Crystal record: Ti2MnPt2CoAl2 (P-4m2)

This crystal was derived from Ti2MnRh2CoAl2 (P-4m2) by replacing Rh by Pt.

Structure relaxed by PBEsol in our DFT code. Relaxed separately: the hybrid HSE06 (our DFT code) and the machine-learned potential PET-OMat-S.

Computing times, on virtual CPUs of a shared AMD EPYC server
Method | k-points | One run
PBEsol (our DFT code) | 9×9×6 | 2 min on 1 CPU
r2SCAN (VASP) | 9×9×6 | not given
HSE06 (our DFT code) | 7×7×5 | 82 s on 8 CPUs
HISS (our DFT code) | 7×7×5 | 1.7 min on 8 CPUs
PET-OMat-S | n/a | 1.1 s on 1 CPU
PBEsol+DMFT (w2dynamics) | 10×10×8 | not given
One run is the wall time to compute the 8-atom cell from scratch, at fixed geometry with those k-points, plus any analysis of its bands, orbitals and charges, which differs between methods. DMFT's k-points and times are for primitive cells, which can have fewer atoms, and one run covers its bands and all the iterations of its loop.

The formation energy's elemental references include antiferromagnetic fcc Mn. HSE06 tends to make a metal's bands too wide and its moments too large, so a GGA is often nearer to measurement. The density of states is a broadened average over interpolated bands, and can be 20% or more from the value at the Fermi level itself. Bulk Ti2MnPt2CoAl2 was computed with parallel spins. At its relaxed geometry under PBEsol, the lower of two antiparallel starts ends within 15 meV per magnetic atom, so the true order is left open.

data_Ti2MnPt2CoAl2
_symmetry_space_group_name_H-M 'P-4m2'
_symmetry_Int_Tables_number 115
_cell_length_a 4.228
_cell_length_b 4.228
_cell_length_c 6.037
_cell_angle_alpha 90
_cell_angle_beta 90
_cell_angle_gamma 90
loop_
_atom_site_label
_atom_site_fract_x
_atom_site_fract_y
_atom_site_fract_z
Al1 0.5 0 0.2521
Ti1 0 0.5 0.2489
Mn1 0 0 0
Co1 0.5 0.5 0.5
Pt1 0.5 0.5 0
Pt2 0 0 0.5

Property | PBEsol | HSE06 | PET-OMat-S
Formation energy (eV/atom) | −0.750 | n/a | −0.754
Spin moment per atom (μB) | 0.13 | 0.25 | n/a
Volume per atom (Å³) | 13.49 | n/a | 13.93
Bulk modulus (GPa) | n/a | n/a | 178
Density of states at E_F (states/eV per atom) | 0.66 | 0.06 | n/a

It has no band gap in PBEsol. It has none in HSE06 or HISS either. Dynamical mean-field theory (PBEsol+DMFT in w2dynamics; U = 7.3 eV and J = 0.88 eV on Co d; U = 6 eV and J = 0.76 eV on Mn d; U = 3.7 eV and J = 0.57 eV on Ti d) describes the paramagnet at 600 K. Such results depend on U and J. The paramagnet is a metal whose quasiparticles are damped, so its mass enhancement is rough. It has a mass enhancement of 1.8 and unscreened d moments of up to 0.8 μB.

At 0 K, PET-OMat-S finds no imaginary vibration in a supercell of 64 atoms.